Relaxed structures: NaCuO2

The crystal structure of NaCuO2 was changed from Cmcm to Cmc21 or P4/mmm. The composition was held, and the atoms and the lattice relaxed within each structure's symmetry.

NaCuO2 (Cmcm), relaxed in r2SCAN (VASP):
{"group": "Cmcm", "cell": {"a": 3.558, "b": 10.82, "c": 5.34}, "sites": [["Cu", "4c", 0, 0.0032, 0.25], ["Na", "4c", 0, 0.2883, 0.25], ["O", "8f", 0, 0.1145, 0.5062]]}

NaCuO2 (Cmcm), relaxed in PBEsol (Quantum ESPRESSO):
{"group": "Cmcm", "cell": {"a": 3.633, "b": 10.822, "c": 5.336}, "sites": [["Cu", "4c", 0, 0.0032, 0.25], ["Na", "4c", 0, 0.2902, 0.25], ["O", "8f", 0, 0.114, 0.5062]]}

NaCuO2 (Cmcm), relaxed in PBE (SIESTA):
{"group": "Cmcm", "cell": {"a": 3.752, "b": 10.954, "c": 5.452}, "sites": [["Cu", "4c", 0, 0.0038, 0.25], ["Na", "4c", 0, 0.2916, 0.25], ["O", "8f", 0, 0.1151, 0.5071]]}

NaCuO2 (Cmc21), unstable to distortion according to a learned potential, relaxed in r2SCAN (VASP):
{"group": "Cmc2_1", "cell": {"a": 2.74, "b": 11.646, "c": 5.899}, "sites": [["Cu", "4a", 0, 0.128, 0.5374], ["Na", "4a", 0, 0.3675, 0.5446], ["O", "4a", 0, 0.2901, 0.1706], ["O", "4a", 0, 0.4503, 0.9006]]}

NaCuO2 (Cmc21), unstable to distortion according to a learned potential, relaxed in PBEsol (Quantum ESPRESSO):
{"group": "Cmc2_1", "cell": {"a": 2.743, "b": 11.729, "c": 5.934}, "sites": [["Cu", "4a", 0, 0.1286, 0.5373], ["Na", "4a", 0, 0.3685, 0.5438], ["O", "4a", 0, 0.2909, 0.1697], ["O", "4a", 0, 0.4487, 0.9024]]}

NaCuO2 (Cmc21), unstable to distortion according to a learned potential, relaxed in PBE (SIESTA):
{"group": "Cmc2_1", "cell": {"a": 2.807, "b": 11.871, "c": 5.997}, "sites": [["Cu", "4a", 0, 0.1276, 0.9622], ["Na", "4a", 0, 0.3682, 0.9561], ["O", "4a", 0, 0.291, 0.3292], ["O", "4a", 0, 0.4499, 0.5993]]}

NaCuO2 (P4/mmm), unstable to distortion according to a learned potential, relaxed in r2SCAN (VASP):
{"group": "P4/mmm", "cell": {"a": 3.684, "c": 3.269}, "sites": [["Cu", "1a", 0, 0, 0], ["Na", "1d", 0.5, 0.5, 0.5], ["O", "2f", 0, 0.5, 0]]}

NaCuO2 (P4/mmm), unstable to distortion according to a learned potential, relaxed in PBEsol (Quantum ESPRESSO):
{"group": "P4/mmm", "cell": {"a": 3.684, "c": 3.307}, "sites": [["Cu", "1a", 0, 0, 0], ["Na", "1d", 0.5, 0.5, 0.5], ["O", "2f", 0, 0.5, 0]]}

NaCuO2 (P4/mmm), unstable to distortion according to a learned potential, relaxed in PBE (SIESTA):
{"group": "P4/mmm", "cell": {"a": 3.781, "c": 3.336}, "sites": [["Cu", "1a", 0, 0, 0], ["Na", "1d", 0.5, 0.5, 0.5], ["O", "2f", 0, 0.5, 0]]}
